Computed properties of CoNiW2P4 (P-3m1)

The starting structure is a calculated one from the Open Quantum Materials Database.

Method
We optimised the atoms and lattice with plane-wave r2SCAN in our DFT code, keeping the symmetry. We then ran the hybrid HSE06 (our DFT code) on the result. For comparison we relaxed it with PBEsol (our DFT code) and the machine-learned potential PET-OMat-S.

Computing times, on virtual CPUs of a shared Intel Xeon server
Method | k-points | One run
r2SCAN (our DFT code) | 12×12×3 | 81 s on 1 CPU
r2SCAN (VASP) | 12×12×3 | not given
PBEsol (our DFT code) | 12×12×3 | 47 s on 1 CPU
r2SCAN (our DFT code, second run) | 12×12×3 | 50 s on 1 CPU
HSE06 (our DFT code) | 11×11×3 | 74 s on 4 CPUs
HISS (our DFT code) | 11×11×3 | 82 s on 4 CPUs
PET-OMat-S | n/a | under 1 s on 1 CPU
PBEsol+DMFT (w2dynamics) | 12×12×4 | not given
One run is the wall time to compute the 8-atom cell from scratch, at fixed geometry with those k-points, plus any analysis of its bands, orbitals and charges, which differs between methods. DMFT's k-points and times are for primitive cells, which can have fewer atoms, and one run covers its bands and all the iterations of its loop.

The properties listed below are for a state with no moment on Co or Ni. The formation energy's elemental references include orthorhombic P. HSE06 tends to make a metal's bands too wide and its moments too large, so a GGA is often nearer to measurement. The density of states is a broadened average over interpolated bands, and can be 20% or more from the value at the Fermi level itself.

Structure
data_CoNiW2P4
_symmetry_space_group_name_H-M 'P-3m1'
_symmetry_Int_Tables_number 164
_cell_length_a 3.31
_cell_length_b 3.31
_cell_length_c 11.153
_cell_angle_alpha 90
_cell_angle_beta 90
_cell_angle_gamma 120
loop_
_atom_site_label
_atom_site_fract_x
_atom_site_fract_y
_atom_site_fract_z
P1 0.3333 0.6667 0.1062
P2 0.3333 0.6667 0.3859
Co1 0 0 0
Ni1 0 0 0.5
W1 0 0 0.2478

Properties
Property | r2SCAN | HSE06 | PBEsol | PET-OMat-S
Formation energy (eV/atom) | −0.513 | n/a | −0.606 | −0.481
Volume per atom (Å³) | 13.23 | n/a | 13.01 | 13.42
Bulk modulus (GPa) | n/a | n/a | 230 | 190
Density of states at E_F (states/eV per atom) | 0.31 | 0.24 | 0.32 | n/a
Shear modulus (GPa) | n/a | n/a | 132 | 106
Debye temperature from elasticity (K) | n/a | n/a | 518 | 467
Highest phonon at Γ (cm⁻¹) | n/a | n/a | 401 | 388

It has no band gap in r2SCAN. It has none in HSE06 or HISS either. Dynamical mean-field theory (PBEsol+DMFT in w2dynamics; U = 7.3 eV and J = 0.88 eV on Co d; U = 8.5 eV and J = 0.93 eV on Ni d; a static U of 2 eV on P p) describes the paramagnet at 600 K. Such results depend on U and J, and some true Mott insulators stay metals. The paramagnet is a Fermi liquid. It has a mass enhancement of 1.1 and no large unscreened d moment.

Stability
At 0 K, PBEsol finds no imaginary vibration at the zone centre.